Relaxed structures: Ru3Ni2Al5

The amount of Mn in Ru3Ni2Al5 was varied, by putting it in place of one Ru atom (site 2 of 2) in cells of 30 and 20 atoms. In each cell the atoms and the lattice relaxed.

Mn substituting for Ru (site 2 of 2) in Ru3Ni2Al5 (P2/m), 11.1% Mn, spin-polarized, relaxed in PBEsol (VASP):
{"group": "P-1", "cell": {"a": 7.14, "b": 7.143, "c": 8.842, "alpha": 106.68, "beta": 112.13, "gamma": 100.21}, "sites": [["Al", "1f", 0.5, 0, 0.5], ["Al", "2i", 0.1567, 0.5993, 0.9644], ["Al", "2i", 0.1604, 0.1985, 0.7632], ["Al", "2i", 0.1659, 0.8018, 0.5697], ["Al", "2i", 0.1671, 0.398, 0.3666], ["Al", "2i", 0.1691, 0.9975, 0.168], ["Al", "2i", 0.496, 0.8052, 0.8963], ["Al", "2i", 0.4994, 0.4026, 0.6934], ["Mn", "1e", 0.5, 0.5, 0], ["Ni", "2i", 0.1699, 0.6916, 0.2673], ["Ni", "2i", 0.1759, 0.3094, 0.0718], ["Ni", "2i", 0.497, 0.6967, 0.5985], ["Ru", "2i", 0.1605, 0.9077, 0.8735], ["Ru", "2i", 0.169, 0.5007, 0.6704], ["Ru", "2i", 0.1742, 0.0958, 0.4624], ["Ru", "2i", 0.4935, 0.888, 0.1985]]}

Mn substituting for Ru (site 2 of 2) in Ru3Ni2Al5 (P2/m), 16.7% Mn, spin-polarized, relaxed in PBEsol (VASP):
{"group": "C2/m", "cell": {"a": 12.95, "b": 6.022, "c": 6.466, "beta": 90.22}, "sites": [["Al", "4e", 0.25, 0.25, 0], ["Al", "8j", 0.0505, 0.2463, 0.197], ["Al", "8j", 0.1527, 0.2447, 0.5987], ["Mn", "2d", 0, 0.5, 0.5], ["Ni", "4i", 0.1968, 0.5, 0.3081], ["Ni", "4i", 0.2017, 0, 0.3056], ["Ru", "2c", 0, 0, 0.5], ["Ru", "4i", 0.1027, 0.5, 0.8932], ["Ru", "4i", 0.1061, 0, 0.9029]]}
